Relaxed structures: Ge8SSe7

One point defect at a time was put into Ge8SSe7: Ge-on-Se antisite (site 3 of 5); Cu interstitial. The perfect cell has 32 atoms. Its lattice was held, and the atoms relaxed.

Ge8SSe7 (Cm), relaxed in r2SCAN+rVV10 (our DFT code):
{"group": "Cm", "cell": {"a": 9.031, "b": 7.56, "c": 10.986, "beta": 90.16}, "sites": [["Ge", "2a", 0.178, 0, 0.3674], ["Ge", "2a", 0.1829, 0.5, 0.3744], ["Ge", "2a", 0.3181, 0.5, 0.8761], ["Ge", "2a", 0.3185, 0, 0.8769], ["Ge", "4b", 0.067, 0.2501, 0.626], ["Ge", "4b", 0.4381, 0.2574, 0.1237], ["S", "2a", 0.1139, 0, 0.1528], ["Se", "2a", 0.1228, 0.5, 0.1475], ["Se", "2a", 0.3785, 0.5, 0.6484], ["Se", "2a", 0.379, 0, 0.6497], ["Se", "4b", 0.1298, 0.2495, 0.8538], ["Se", "4b", 0.3693, 0.2481, 0.3499]]}

Ge8SSe7 (Cm), relaxed in rVV10 (our DFT code):
{"group": "Cm", "cell": {"a": 8.959, "b": 7.848, "c": 11.237, "beta": 90.2}, "sites": [["Ge", "2a", 0.1818, 0, 0.3655], ["Ge", "2a", 0.1863, 0.5, 0.3729], ["Ge", "2a", 0.3145, 0.5, 0.8743], ["Ge", "2a", 0.3148, 0, 0.8759], ["Ge", "4b", 0.0629, 0.2503, 0.6271], ["Ge", "4b", 0.4422, 0.2585, 0.1253], ["S", "2a", 0.1237, 0, 0.1501], ["Se", "2a", 0.1325, 0.5, 0.1445], ["Se", "2a", 0.3687, 0.5, 0.6451], ["Se", "2a", 0.3688, 0, 0.6472], ["Se", "4b", 0.1203, 0.2496, 0.8565], ["Se", "4b", 0.3791, 0.2481, 0.3533]]}

Ge8SSe7 (Cm), relaxed in LDA (CP2K):
{"group": "Cm", "cell": {"a": 8.438, "b": 7.614, "c": 10.663, "beta": 90.14}, "sites": [["Ge", "2a", 0.1744, 0, 0.3696], ["Ge", "2a", 0.1794, 0.5, 0.3792], ["Ge", "2a", 0.3213, 0.5, 0.8803], ["Ge", "2a", 0.3218, 0, 0.8823], ["Ge", "4b", 0.0697, 0.2507, 0.6213], ["Ge", "4b", 0.4356, 0.2579, 0.1193], ["S", "2a", 0.1227, 0, 0.1469], ["Se", "2a", 0.1323, 0.5, 0.1434], ["Se", "2a", 0.3692, 0, 0.6461], ["Se", "2a", 0.3698, 0.5, 0.6438], ["Se", "4b", 0.121, 0.2497, 0.8584], ["Se", "4b", 0.3782, 0.2479, 0.3551]]}

A neutral Ge-on-Se antisite (site 3 of 5) in Ge8SSe7 (Cm), 32-atom cell, relaxed in r2SCAN+rVV10 (our DFT code):
32
Lattice="0 7.5603 0 9.0307 0 -0.0123 -4.5002 -3.7801 -10.9794" pbc="T T T"
Ge 1.765 3.78 -9.783
Ge 1.586 0 -9.671
Se 3.369 -1.869 -9.532
Ge -2.87 0 -9.477
Se 3.369 1.869 -9.532
Ge -2.849 3.78 -9.546
Se -1.184 -1.896 -9.178
Se -1.184 1.896 -9.178
Ge 1.018 3.78 -7.381
Se 1.199 0 -7.134
Se 5.371 0 -7.05
Se 5.497 3.78 -7.112
Ge 3.706 -1.973 -7.05
Ge 3.706 1.973 -7.05
Ge -0.461 -1.868 -6.672
Ge -0.461 1.868 -6.672
Ge -1.593 0 -4.096
Ge 2.933 0 -4.1
Ge -1.672 3.78 -4.141
Ge 3.018 3.78 -3.98
Se 1.251 1.92 -3.878
Se 1.251 5.64 -3.878
Se 5.692 1.872 -3.839
Se 5.692 5.689 -3.839
S 8.067 0 -1.728
Se 7.947 3.78 -1.676
Se 3.411 0 -1.594
S 3.513 3.78 -1.614
Ge 0.597 1.839 -1.396
Ge 0.597 5.721 -1.396
Ge 5.104 1.925 -1.348
Ge 5.104 5.635 -1.348

A neutral Ge-on-Se antisite (site 3 of 5) in Ge8SSe7 (Cm), 32-atom cell, relaxed in rVV10 (our DFT code):
32
Lattice="0 7.8479 0 8.9593 0 -0.0162 -4.4602 -3.924 -11.2289" pbc="T T T"
Ge 1.808 3.924 -10.026
Ge 1.605 0 -9.847
Ge -2.779 3.924 -9.781
Se 3.431 -1.936 -9.74
Ge -2.775 0 -9.72
Se 3.431 1.936 -9.74
Se -1.062 -1.979 -9.438
Se -1.062 1.979 -9.438
Ge 0.99 3.924 -7.552
Se 5.593 3.924 -7.27
Ge 3.779 -2.031 -7.187
Se 1.246 0 -7.247
Se 5.473 0 -7.212
Ge 3.779 2.031 -7.187
Ge -0.468 -1.927 -6.816
Ge -0.468 1.927 -6.816
Ge -1.63 0 -4.18
Ge 2.878 0 -4.179
Ge 7.272 3.924 -4.224
Ge 2.955 3.924 -4.053
Se 5.552 1.948 -3.971
Se 1.155 1.994 -4.003
Se 1.155 5.854 -4.003
Se 5.552 5.9 -3.971
S 7.906 0 -1.754
Se 7.79 3.924 -1.673
Se 3.299 0 -1.596
S 3.396 3.924 -1.627
Ge 0.547 1.898 -1.447
Ge 5.026 2.008 -1.397
Ge 5.026 5.84 -1.397
Ge 0.547 5.95 -1.447

A neutral Ge-on-Se antisite (site 3 of 5) in Ge8SSe7 (Cm), 32-atom cell, relaxed in LDA (CP2K):
32
Lattice="0 7.6142 0 8.4381 0 -0.0109 -4.2062 -3.8071 -10.6571" pbc="T T T"
Ge 1.642 3.807 -9.563
Ge 1.449 0 -9.423
Se 3.22 -1.876 -9.253
Ge -2.681 0 -9.282
Se 3.22 1.876 -9.253
Ge -2.665 3.807 -9.349
Se -1.006 -1.913 -8.985
Se -1.006 1.913 -8.985
Ge 1.054 3.807 -7.086
Se 1.159 0 -6.875
Se 5.262 3.807 -6.875
Ge 3.49 -1.992 -6.769
Se 5.144 0 -6.814
Ge 3.49 1.992 -6.769
Ge -0.459 -1.917 -6.426
Ge -0.459 1.917 -6.426
Ge -1.491 0 -4.052
Ge -1.541 3.807 -4.057
Ge 2.752 0 -4.024
Ge 2.834 3.807 -3.881
Se 1.079 1.94 -3.81
Se 5.217 1.89 -3.793
Se 1.079 5.675 -3.81
Se 5.217 5.724 -3.793
S 7.432 0 -1.637
Se 7.32 3.807 -1.564
Se 3.089 0 -1.497
S 3.203 3.807 -1.497
Ge 0.551 1.84 -1.304
Ge 4.782 1.937 -1.266
Ge 4.782 5.677 -1.266
Ge 0.551 5.774 -1.304

A neutral Cu interstitial in Ge8SSe7 (Cm), 32-atom cell, relaxed in r2SCAN+rVV10 (our DFT code):
33
Lattice="0 7.5603 0 9.0307 0 -0.0123 -4.5002 -3.7801 -10.9794" pbc="T T T"
Ge -2.952 0.023 -9.653
Ge 1.555 -0.022 -9.703
Ge -2.815 3.758 -9.576
Ge 1.496 3.831 -9.617
Se -1.222 -1.862 -9.441
Se 3.277 -1.884 -9.4
Se -1.185 1.874 -9.388
Se 3.205 1.926 -9.36
Se 1.054 0 -7.178
Se 5.553 0.005 -7.159
Se 5.586 3.785 -7.15
Se 1.02 3.807 -7.124
Ge -0.679 -1.861 -6.895
Ge 3.851 -1.874 -6.897
Ge -0.641 1.886 -6.856
Ge 3.886 1.912 -6.835
Ge -1.632 3.788 -4.173
Ge 2.89 -0.003 -4.118
Ge 2.944 3.755 -4.121
Ge -1.564 -0.014 -4.046
Se 5.706 1.887 -3.959
Se 1.191 1.891 -3.899
Se 1.202 5.65 -3.852
Se 5.71 5.688 -3.949
S 3.569 3.777 -1.772
Se 3.472 -0.01 -1.659
S 7.758 0.197 -1.686
Se 7.889 3.796 -1.684
Ge 5.201 1.896 -1.458
Ge 5.162 5.597 -1.466
Ge 0.483 1.827 -1.427
Ge 0.977 5.122 -1.401
Cu -0.003 6.83 -0.077

A neutral Cu interstitial in Ge8SSe7 (Cm), 32-atom cell, relaxed in rVV10 (our DFT code):
33
Lattice="0 7.8479 0 8.9593 0 -0.0162 -4.4602 -3.924 -11.2289" pbc="T T T"
Ge 1.548 -0.05 -9.914
Ge -2.891 0.021 -9.828
Ge -2.756 3.91 -9.823
Ge 1.513 3.959 -9.791
Se -1.107 -1.921 -9.682
Se 3.329 -1.956 -9.639
Se -1.091 1.952 -9.622
Se 3.242 1.962 -9.568
Se 1.12 -0.002 -7.313
Se 5.614 0.003 -7.283
Se 5.615 3.929 -7.302
Se 1.11 3.952 -7.236
Ge -0.64 -1.934 -7.058
Ge 3.85 -1.95 -7.065
Ge -0.607 1.965 -7.015
Ge 3.903 1.987 -6.974
Ge -1.631 3.93 -4.264
Ge 2.86 0.005 -4.229
Ge 2.89 3.895 -4.219
Ge -1.591 -0.021 -4.144
Se 5.573 1.98 -4.062
Se 1.11 1.957 -4.035
Se 1.099 5.899 -4.022
Se 5.592 5.894 -4.048
S 3.386 3.945 -1.78
Se 3.371 -0.015 -1.676
S 7.614 0.22 -1.71
Se 7.819 3.931 -1.709
Ge 0.475 1.865 -1.472
Ge 5.129 1.941 -1.48
Ge 0.991 5.402 -1.511
Ge 5.062 5.792 -1.488
Cu 8.9 7.078 -0.116

A neutral Cu interstitial in Ge8SSe7 (Cm), 32-atom cell, relaxed in LDA (CP2K):
33
Lattice="0 7.6142 0 8.4381 0 -0.0109 -4.2062 -3.8071 -10.6571" pbc="T T T"
Ge 1.416 -0.056 -9.484
Ge -2.798 0.026 -9.384
Ge -2.585 3.805 -9.31
Ge 1.391 3.819 -9.342
Se -1.05 -1.851 -9.194
Se 3.15 -1.903 -9.162
Se -1.006 1.888 -9.132
Se 3.044 1.883 -9.086
Se 1.069 -0.003 -6.929
Se 5.277 0.02 -6.869
Se 5.301 3.823 -6.881
Se 1.041 3.844 -6.837
Ge -0.659 -1.865 -6.631
Ge 3.565 -1.881 -6.622
Ge -0.61 1.899 -6.572
Ge 3.605 1.933 -6.545
Ge -1.55 -0.019 -4.151
Ge 2.762 0.02 -4.079
Ge -1.478 3.816 -4.092
Ge 2.722 3.802 -4.086
Se 1.028 1.889 -3.859
Se 1.012 5.767 -3.866
Se 5.216 1.957 -3.831
Se 5.221 5.687 -3.846
S 7.124 0.2 -1.694
Se 3.213 0.001 -1.559
Se 7.43 3.821 -1.594
S 3.015 3.878 -1.646
Ge 0.512 1.791 -1.354
Ge 1.037 5.287 -1.413
Ge 5.099 1.674 -1.282
Ge 4.743 5.587 -1.331
Cu 8.382 6.918 -0.114
